Relaxed structures: Sn5Ge5Si2

In Sn5Ge5Si2, one Ge atom in 10 (next to 1 Ge and 3 Sn) was replaced by In or Bi. All runs used one cell of 24 atoms, in which the atoms and the lattice relaxed.

Sn5Ge5Si2 (Pm), relaxed in r2SCAN:
{"group": "Pm", "cell": {"a": 7.376, "b": 4.255, "c": 10.409, "beta": 90.13}, "sites": [["Ge", "1a", 0.0028, 0, 0.2557], ["Ge", "1a", 0.3196, 0, 0.334], ["Ge", "1a", 0.6668, 0, 0.6629], ["Ge", "1b", 0.1802, 0.5, 0.9116], ["Ge", "1b", 0.8449, 0.5, 0.3273], ["Si", "1b", 0.1703, 0.5, 0.6788], ["Si", "1b", 0.4848, 0.5, 0.9945], ["Sn", "1a", 0.0126, 0, 0.002], ["Sn", "1a", 0.3278, 0, 0.5876], ["Sn", "1a", 0.6527, 0, 0.9151], ["Sn", "1b", 0.4951, 0.5, 0.2464], ["Sn", "1b", 0.8423, 0.5, 0.5839]]}

Sn5Ge5Si2 (Pm), relaxed in PBEsol:
{"group": "Pm", "cell": {"a": 7.36, "b": 4.247, "c": 10.378, "beta": 90.14}, "sites": [["Ge", "1a", 0.0021, 0, 0.2562], ["Ge", "1a", 0.3194, 0, 0.3338], ["Ge", "1a", 0.6672, 0, 0.663], ["Ge", "1b", 0.1801, 0.5, 0.9116], ["Ge", "1b", 0.8446, 0.5, 0.3266], ["Si", "1b", 0.1705, 0.5, 0.6786], ["Si", "1b", 0.485, 0.5, 0.9949], ["Sn", "1a", 0.0126, 0, 0.0023], ["Sn", "1a", 0.3279, 0, 0.5875], ["Sn", "1a", 0.6528, 0, 0.9155], ["Sn", "1b", 0.4951, 0.5, 0.2467], ["Sn", "1b", 0.8428, 0.5, 0.5834]]}

In substituting for Ge (next to 1 Ge and 3 Sn) in Sn5Ge5Si2 (Pm), 1 in 10, relaxed in r2SCAN:
24
Lattice="-7.4348 4.2506 0.0301 7.4348 4.2506 -0.0301 0.0425 -4.2506 -10.514" pbc="T T T"
Si -3.579 -2.102 -10.414
Si -3.579 2.102 -10.414
Ge -1.293 -2.147 -9.607
Sn 2.616 0 -9.618
Ge -1.293 2.147 -9.607
Sn -4.84 0 -9.543
Si -1.229 -2.137 -7.18
Si -1.229 2.137 -7.18
Ge 2.506 0 -6.977
Ge 2.489 4.251 -6.968
Sn -2.399 0 -6.287
Sn -2.41 4.251 -6.164
Sn -6.243 2.129 -6.098
Sn 1.192 2.121 -6.128
In -2.346 0 -3.55
Ge -2.369 4.251 -3.495
Ge 1.179 2.113 -3.436
Ge 1.179 6.388 -3.436
Ge 0.08 0 -2.676
Ge -0.01 4.251 -2.681
Sn 3.713 2.087 -2.54
Sn -3.722 2.163 -2.51
Sn 7.365 4.251 -0.091
Sn -0.095 4.251 -0.023

In substituting for Ge (next to 1 Ge and 3 Sn) in Sn5Ge5Si2 (Pm), 1 in 10, relaxed in PBEsol:
24
Lattice="-7.4124 4.239 0.0325 7.4124 4.239 -0.0325 0.0458 -4.239 -10.4856" pbc="T T T"
Si -3.566 -2.096 -10.386
Si -3.566 2.096 -10.386
Ge -1.283 -2.143 -9.581
Sn 2.612 0 -9.595
Ge -1.283 2.143 -9.581
Sn -4.823 0 -9.516
Si -1.222 -2.135 -7.159
Si -1.222 2.135 -7.159
Ge 2.498 0 -6.958
Ge 2.485 4.239 -6.946
Sn -2.384 0 -6.273
Sn -6.225 2.123 -6.075
Sn 1.188 2.116 -6.108
Sn -2.401 4.239 -6.142
In -2.344 0 -3.545
Ge -2.361 4.239 -3.481
Ge 1.176 2.11 -3.425
Ge 1.176 6.368 -3.425
Ge 0.077 0 -2.676
Ge -0.005 4.239 -2.674
Sn 3.703 2.083 -2.535
Sn -3.709 2.156 -2.503
Sn 7.344 4.239 -0.1
Sn -0.095 4.239 -0.022

Bi substituting for Ge (next to 1 Ge and 3 Sn) in Sn5Ge5Si2 (Pm), 1 in 10, relaxed in r2SCAN:
24
Lattice="-7.4543 4.3147 0.0147 7.4543 4.3147 -0.0147 0.0209 -4.3147 -10.5098" pbc="T T T"
Si -3.606 -2.139 -10.397
Si -3.606 2.139 -10.397
Ge -1.316 -2.16 -9.604
Sn -4.857 0 -9.557
Sn 2.606 0 -9.638
Ge -1.316 2.16 -9.604
Si -1.236 -2.189 -7.167
Si -1.236 2.189 -7.167
Ge 2.499 0 -6.992
Ge 2.457 4.315 -6.946
Sn -2.428 0 -6.393
Sn -2.437 4.315 -6.19
Sn 1.192 2.137 -6.142
Sn -6.262 2.178 -6.127
Bi -2.378 0 -3.49
Ge 1.141 2.176 -3.454
Ge -2.347 4.315 -3.524
Ge 1.141 6.453 -3.454
Ge -0.007 4.315 -2.678
Ge 0.211 0 -2.623
Sn 3.66 1.977 -2.517
Sn -3.794 2.337 -2.502
Sn -0.096 4.315 -0.021
Sn 7.374 4.315 -0.015

Bi substituting for Ge (next to 1 Ge and 3 Sn) in Sn5Ge5Si2 (Pm), 1 in 10, relaxed in PBEsol:
24
Lattice="-7.4368 4.3008 0.0149 7.4368 4.3008 -0.0149 0.0211 -4.3008 -10.476" pbc="T T T"
Sn 7.38 0 -10.489
Si -3.598 -2.132 -10.364
Si -3.598 2.132 -10.364
Ge -1.313 -2.154 -9.573
Sn 2.602 0 -9.613
Ge -1.313 2.154 -9.573
Sn -4.844 0 -9.525
Si -1.235 -2.183 -7.143
Si -1.235 2.183 -7.143
Ge 2.492 0 -6.972
Ge 2.446 4.301 -6.918
Sn -2.424 0 -6.373
Sn -2.432 4.301 -6.174
Sn 1.183 2.128 -6.124
Sn -6.254 2.173 -6.109
Bi -2.371 0 -3.476
Ge -2.334 4.301 -3.518
Ge 1.142 2.172 -3.445
Ge 1.142 6.43 -3.445
Ge -0.001 4.301 -2.664
Ge 0.214 0 -2.614
Sn 3.652 1.965 -2.509
Sn -3.785 2.336 -2.494
Sn -0.094 4.301 -0.015
